Relaxed structures: V2TaNbO8

Films of V2TaNbO8 were cut with (001) or (010) faces. Each has the bulk's composition, and bare surfaces. Indices refer to the conventional cell of the ordered crystal (Immm). The in-plane lattice was held at the bulk's, and all atoms relaxed.

V2TaNbO8 (Immm), spin-polarized, relaxed in r2SCAN:
{"group": "Immm", "cell": {"a": 6.041, "b": 6.563, "c": 6.683}, "sites": [["Nb", "2c", 0, 0, 0.5], ["O", "4g", 0, 0.1989, 0], ["O", "4h", 0, 0.301, 0.5], ["O", "8m", 0.249, 0.5, 0.1943], ["Ta", "2d", 0, 0.5, 0], ["V", "4e", 0.2489, 0.5, 0.5]]}

V2TaNbO8 (Immm), spin-polarized, relaxed in PBEsol:
{"group": "Immm", "cell": {"a": 5.95, "b": 6.556, "c": 6.653}, "sites": [["Nb", "2c", 0, 0, 0.5], ["O", "4g", 0, 0.1959, 0], ["O", "4h", 0, 0.3024, 0.5], ["O", "8m", 0.2481, 0.5, 0.201], ["Ta", "2d", 0, 0.5, 0], ["V", "4e", 0.2469, 0.5, 0.5]]}

The (001) surface of V2TaNbO8 (Immm), 10.0 Å film, spin-polarized, relaxed in r2SCAN:
36
Lattice="6.5628 0 0 0 6.0416 0 0 0 22.3314" pbc="T T F"
O 0 1.528 6.563
O 0 4.514 6.563
Nb 0 0 7.65
O 2.016 0 7.711
O 4.546 0 7.711
O 2.014 3.021 7.727
O 4.549 3.021 7.727
Ta 0 3.021 7.818
V 3.281 1.505 7.95
V 3.281 4.537 7.95
O 0 1.521 9.155
O 0 4.521 9.155
O 3.281 1.48 9.817
O 3.281 4.562 9.817
O 1.328 0 11.166
Ta 3.281 0 11.166
O 5.235 0 11.166
V 0 1.508 11.166
O 1.331 3.021 11.166
Nb 3.281 3.021 11.166
O 5.232 3.021 11.166
V 0 4.533 11.166
O 3.281 1.48 12.515
O 3.281 4.562 12.515
O 0 1.521 13.177
O 0 4.521 13.177
V 3.281 1.505 14.381
V 3.281 4.537 14.381
Ta 0 3.021 14.513
O 2.016 0 14.62
O 4.546 0 14.62
O 2.014 3.021 14.604
O 4.549 3.021 14.604
Nb 0 0 14.681
O 0 1.528 15.768
O 0 4.514 15.768

The (001) surface of V2TaNbO8 (Immm), 10.0 Å film, spin-polarized, relaxed in PBEsol:
36
Lattice="6.5574 0 0 0 5.9455 0 0 0 22.3314" pbc="T T F"
O 0 1.506 6.543
O 0 4.439 6.543
Nb 0 0 7.663
O 2.037 0 7.668
O 4.521 0 7.668
O 2.026 2.973 7.7
O 4.531 2.973 7.7
Ta 0 2.973 7.807
V 3.279 1.48 7.945
V 3.279 4.466 7.945
O 0 1.48 9.146
O 0 4.466 9.146
O 3.279 1.467 9.77
O 3.279 4.479 9.77
O 1.308 0 11.166
Ta 3.279 0 11.166
O 5.249 0 11.166
V 0 1.477 11.166
O 1.291 2.973 11.166
Nb 3.279 2.973 11.166
O 5.267 2.973 11.166
V 0 4.468 11.166
O 3.279 1.467 12.562
O 3.279 4.479 12.562
O 0 1.48 13.186
O 0 4.466 13.186
V 3.279 1.48 14.386
V 3.279 4.466 14.386
Ta 0 2.973 14.524
O 2.026 2.973 14.632
O 4.531 2.973 14.632
Nb 0 0 14.669
O 2.037 0 14.663
O 4.521 0 14.663
O 0 1.506 15.788
O 0 4.439 15.788

The (010) surface of V2TaNbO8 (Immm), 9.8 Å film, spin-polarized, relaxed in r2SCAN:
36
Lattice="6.6831 0 0 0 6.0416 0 0 0 22.1389" pbc="T T F"
O 3.342 0 6.616
O 3.342 3.021 6.628
O 1.277 1.462 7.531
O 5.406 1.462 7.531
O 1.277 4.58 7.531
O 5.406 4.58 7.531
V 3.342 1.504 7.591
V 3.342 4.537 7.591
Ta 0 0 7.915
Nb 0 3.021 7.907
O 3.342 0 9.088
O 3.342 3.021 9.087
O 0 0 9.739
O 0 3.021 9.72
Nb 3.342 0 11.069
V 0 1.518 11.069
O 2.027 1.518 11.069
O 4.656 1.518 11.069
Ta 3.342 3.021 11.069
V 0 4.524 11.069
O 2.027 4.524 11.069
O 4.656 4.524 11.069
O 0 0 12.4
O 0 3.021 12.419
O 3.342 0 13.051
O 3.342 3.021 13.052
Ta 0 0 14.224
Nb 0 3.021 14.232
V 3.342 1.504 14.548
V 3.342 4.537 14.548
O 1.277 1.462 14.608
O 5.406 1.462 14.608
O 1.277 4.58 14.608
O 5.406 4.58 14.608
O 3.342 0 15.522
O 3.342 3.021 15.511

The (010) surface of V2TaNbO8 (Immm), 9.8 Å film, spin-polarized, relaxed in PBEsol:
36
Lattice="6.6559 0 0 0 5.9455 0 0 0 22.1389" pbc="T T F"
O 3.328 0 6.61
O 3.328 2.973 6.62
O 1.296 1.461 7.533
O 5.36 1.461 7.533
O 1.296 4.484 7.533
O 5.36 4.484 7.533
V 3.328 1.482 7.596
V 3.328 4.464 7.596
Ta 0 0 7.925
Nb 0 2.973 7.906
O 3.328 0 9.066
O 3.328 2.973 9.07
O 0 2.973 9.734
O 0 0 9.754
Nb 3.328 0 11.069
V 0 1.505 11.069
O 1.974 1.496 11.069
O 4.682 1.496 11.069
Ta 3.328 2.973 11.069
V 0 4.44 11.069
O 1.974 4.449 11.069
O 4.682 4.449 11.069
O 0 0 12.384
O 0 2.973 12.405
O 3.328 0 13.073
O 3.328 2.973 13.069
Ta 0 0 14.214
Nb 0 2.973 14.233
V 3.328 1.482 14.543
V 3.328 4.464 14.543
O 1.296 1.461 14.606
O 5.36 1.461 14.606
O 1.296 4.484 14.606
O 5.36 4.484 14.606
O 3.328 0 15.529
O 3.328 2.973 15.519
